Relaxed structures: Cs5KBi2

In Cs5KBi2, one K atom in 4 was replaced by Na, Rb or Ba. All runs used one cell of 32 atoms, in which the atoms and the lattice relaxed.

Cs5KBi2 (P-6m2), relaxed in HSE06:
{"group": "P-6m2", "cell": {"a": 6.585, "c": 12.062}, "sites": [["Bi", "1c", "1/3", "2/3", 0], ["Bi", "1f", "2/3", "1/3", 0.5], ["Cs", "1a", 0, 0, 0], ["Cs", "2h", "1/3", "2/3", 0.3328], ["Cs", "2i", "2/3", "1/3", 0.1647], ["K", "1b", 0, 0, 0.5]]}

Cs5KBi2 (P-6m2), relaxed in PBE0:
{"group": "P-6m2", "cell": {"a": 6.58, "c": 12.044}, "sites": [["Bi", "1d", "1/3", "2/3", 0.5], ["Bi", "1e", "2/3", "1/3", 0], ["Cs", "1a", 0, 0, 0], ["Cs", "2h", "1/3", "2/3", 0.1647], ["Cs", "2i", "2/3", "1/3", 0.3328], ["K", "1b", 0, 0, 0.5]]}

Na substituting for K in Cs5KBi2 (P-6m2), 1 in 4, relaxed in r2SCAN:
{"group": "P-6m2", "cell": {"a": 13.069, "c": 12.074}, "sites": [["Bi", "1d", "1/3", "2/3", 0.5], ["Bi", "1e", "2/3", "1/3", 0], ["Bi", "3j", 0.1664, 0.3328, 0], ["Bi", "3k", 0.3243, 0.1621, 0.5], ["Cs", "1a", 0, 0, 0], ["Cs", "2h", "1/3", "2/3", 0.1664], ["Cs", "2i", "2/3", "1/3", 0.3326], ["Cs", "3j", 0.0007, 0.5004, 0], ["Cs", "6n", 0.1638, 0.3276, 0.3346], ["Cs", "6n", 0.3308, 0.1654, 0.1647], ["K", "3k", 0.0038, 0.5019, 0.5], ["Na", "1b", 0, 0, 0.5]]}

Na substituting for K in Cs5KBi2 (P-6m2), 1 in 4, relaxed in PBEsol:
{"group": "P-6m2", "cell": {"a": 12.835, "c": 11.846}, "sites": [["Bi", "1d", "1/3", "2/3", 0.5], ["Bi", "1e", "2/3", "1/3", 0], ["Bi", "3j", 0.1664, 0.3327, 0], ["Bi", "3k", 0.3243, 0.1621, 0.5], ["Cs", "1a", 0, 0, 0], ["Cs", "2h", "1/3", "2/3", 0.1667], ["Cs", "2i", "2/3", "1/3", 0.3321], ["Cs", "3j", 0.0007, 0.5004, 0], ["Cs", "6n", 0.1637, 0.3273, 0.3343], ["Cs", "6n", 0.331, 0.1655, 0.1649], ["K", "3k", 0.0033, 0.5016, 0.5], ["Na", "1b", 0, 0, 0.5]]}

Na substituting for K in Cs5KBi2 (P-6m2), 1 in 4, relaxed in HSE06:
{"group": "P-6m2", "cell": {"a": 13.083, "c": 12.087}, "sites": [["Bi", "1d", "1/3", "2/3", 0.5], ["Bi", "1e", "2/3", "1/3", 0], ["Bi", "3j", 0.1663, 0.3327, 0], ["Bi", "3k", 0.3244, 0.1622, 0.5], ["Cs", "1a", 0, 0, 0], ["Cs", "2h", "1/3", "2/3", 0.1658], ["Cs", "2i", "2/3", "1/3", 0.3314], ["Cs", "3j", 0.0007, 0.5004, 0], ["Cs", "6n", 0.1634, 0.3268, 0.3338], ["Cs", "6n", 0.3306, 0.1653, 0.1637], ["K", "3k", 0.0047, 0.5023, 0.5], ["Na", "1b", 0, 0, 0.5]]}

Na substituting for K in Cs5KBi2 (P-6m2), 1 in 4, relaxed in PBE0:
{"group": "P-6m2", "cell": {"a": 13.075, "c": 12.068}, "sites": [["Bi", "1d", "1/3", "2/3", 0.5], ["Bi", "1e", "2/3", "1/3", 0], ["Bi", "3j", 0.1663, 0.3327, 0], ["Bi", "3k", 0.3245, 0.1622, 0.5], ["Cs", "1a", 0, 0, 0], ["Cs", "2h", "1/3", "2/3", 0.1657], ["Cs", "2i", "2/3", "1/3", 0.3315], ["Cs", "3j", 0.0007, 0.5004, 0], ["Cs", "6n", 0.1635, 0.3269, 0.3338], ["Cs", "6n", 0.3306, 0.1653, 0.1637], ["K", "3k", 0.0047, 0.5023, 0.5], ["Na", "1b", 0, 0, 0.5]]}

Rb substituting for K in Cs5KBi2 (P-6m2), 1 in 4, relaxed in r2SCAN:
{"group": "P-6m2", "cell": {"a": 13.19, "c": 12.04}, "sites": [["Bi", "1d", "1/3", "2/3", 0.5], ["Bi", "1e", "2/3", "1/3", 0], ["Bi", "3j", 0.1667, 0.3335, 0], ["Bi", "3k", 0.3378, 0.1689, 0.5], ["Cs", "1a", 0, 0, 0], ["Cs", "2h", "1/3", "2/3", 0.1651], ["Cs", "2i", "2/3", "1/3", 0.334], ["Cs", "3j", 0.5001, 0.0002, 0], ["Cs", "6n", 0.1675, 0.3349, 0.3334], ["Cs", "6n", 0.3347, 0.1673, 0.1655], ["K", "3k", 0.5007, 0.0014, 0.5], ["Rb", "1b", 0, 0, 0.5]]}

Rb substituting for K in Cs5KBi2 (P-6m2), 1 in 4, relaxed in PBEsol:
{"group": "P-6m2", "cell": {"a": 12.954, "c": 11.817}, "sites": [["Bi", "1c", "1/3", "2/3", 0], ["Bi", "1f", "2/3", "1/3", 0.5], ["Bi", "3j", 0.3335, 0.1667, 0], ["Bi", "3k", 0.1688, 0.3376, 0.5], ["Cs", "1a", 0, 0, 0], ["Cs", "2h", "1/3", "2/3", 0.3337], ["Cs", "2i", "2/3", "1/3", 0.1653], ["Cs", "3j", 0.0002, 0.5001, 0], ["Cs", "6n", 0.1673, 0.3346, 0.1658], ["Cs", "6n", 0.3349, 0.1674, 0.333], ["K", "3k", 0.001, 0.5005, 0.5], ["Rb", "1b", 0, 0, 0.5]]}

Rb substituting for K in Cs5KBi2 (P-6m2), 1 in 4, relaxed in HSE06:
{"group": "P-6m2", "cell": {"a": 13.211, "c": 12.05}, "sites": [["Bi", "1d", "1/3", "2/3", 0.5], ["Bi", "1e", "2/3", "1/3", 0], ["Bi", "3j", 0.1668, 0.3335, 0], ["Bi", "3k", 0.3375, 0.1688, 0.5], ["Cs", "1a", 0, 0, 0], ["Cs", "2h", "1/3", "2/3", 0.1645], ["Cs", "2i", "2/3", "1/3", 0.3333], ["Cs", "3j", 0.5001, 0.0002, 0], ["Cs", "6n", 0.1676, 0.3353, 0.3325], ["Cs", "6n", 0.3347, 0.1674, 0.1651], ["K", "3k", 0.5009, 0.0018, 0.5], ["Rb", "1b", 0, 0, 0.5]]}

Rb substituting for K in Cs5KBi2 (P-6m2), 1 in 4, relaxed in PBE0:
{"group": "P-6m2", "cell": {"a": 13.202, "c": 12.032}, "sites": [["Bi", "1d", "1/3", "2/3", 0.5], ["Bi", "1e", "2/3", "1/3", 0], ["Bi", "3j", 0.1668, 0.3335, 0], ["Bi", "3k", 0.3375, 0.1687, 0.5], ["Cs", "1a", 0, 0, 0], ["Cs", "2h", "1/3", "2/3", 0.1645], ["Cs", "2i", "2/3", "1/3", 0.3333], ["Cs", "3j", 0.5001, 0.0002, 0], ["Cs", "6n", 0.1676, 0.3352, 0.3325], ["Cs", "6n", 0.3347, 0.1674, 0.1651], ["K", "3k", 0.5009, 0.0017, 0.5], ["Rb", "1b", 0, 0, 0.5]]}

Ba substituting for K in Cs5KBi2 (P-6m2), 1 in 4, relaxed in r2SCAN:
{"group": "P-6m2", "cell": {"a": 13.134, "c": 12.151}, "sites": [["Ba", "1b", 0, 0, 0.5], ["Bi", "1d", "1/3", "2/3", 0.5], ["Bi", "1e", "2/3", "1/3", 0], ["Bi", "3j", 0.1672, 0.3344, 0], ["Bi", "3k", 0.3205, 0.1603, 0.5], ["Cs", "1a", 0, 0, 0], ["Cs", "2h", "1/3", "2/3", 0.163], ["Cs", "2i", "2/3", "1/3", 0.3295], ["Cs", "3j", 0.5006, 0.0011, 0], ["Cs", "6n", 0.1701, 0.3402, 0.3296], ["Cs", "6n", 0.3264, 0.1632, 0.1645], ["K", "3k", 0.0012, 0.5006, 0.5]]}

Ba substituting for K in Cs5KBi2 (P-6m2), 1 in 4, relaxed in PBEsol:
{"group": "P-6m2", "cell": {"a": 12.903, "c": 11.906}, "sites": [["Ba", "1b", 0, 0, 0.5], ["Bi", "1c", "1/3", "2/3", 0], ["Bi", "1f", "2/3", "1/3", 0.5], ["Bi", "3j", 0.334, 0.167, 0], ["Bi", "3k", 0.1602, 0.3203, 0.5], ["Cs", "1a", 0, 0, 0], ["Cs", "2h", "1/3", "2/3", 0.3291], ["Cs", "2i", "2/3", "1/3", 0.1636], ["Cs", "3j", 0.0009, 0.5004, 0], ["Cs", "6n", 0.1634, 0.3268, 0.1648], ["Cs", "6n", 0.3397, 0.1699, 0.3297], ["K", "3k", 0.5004, 0.0008, 0.5]]}

Ba substituting for K in Cs5KBi2 (P-6m2), 1 in 4, relaxed in HSE06:
{"group": "P-6m2", "cell": {"a": 13.164, "c": 12.166}, "sites": [["Ba", "1b", 0, 0, 0.5], ["Bi", "1d", "1/3", "2/3", 0.5], ["Bi", "1e", "2/3", "1/3", 0], ["Bi", "3j", 0.1674, 0.3347, 0], ["Bi", "3k", 0.3198, 0.1599, 0.5], ["Cs", "1a", 0, 0, 0], ["Cs", "2h", "1/3", "2/3", 0.1621], ["Cs", "2i", "2/3", "1/3", 0.3274], ["Cs", "3j", 0.5006, 0.0011, 0], ["Cs", "6n", 0.1699, 0.3399, 0.3287], ["Cs", "6n", 0.3255, 0.1628, 0.1636], ["K", "3k", 0.0016, 0.5008, 0.5]]}
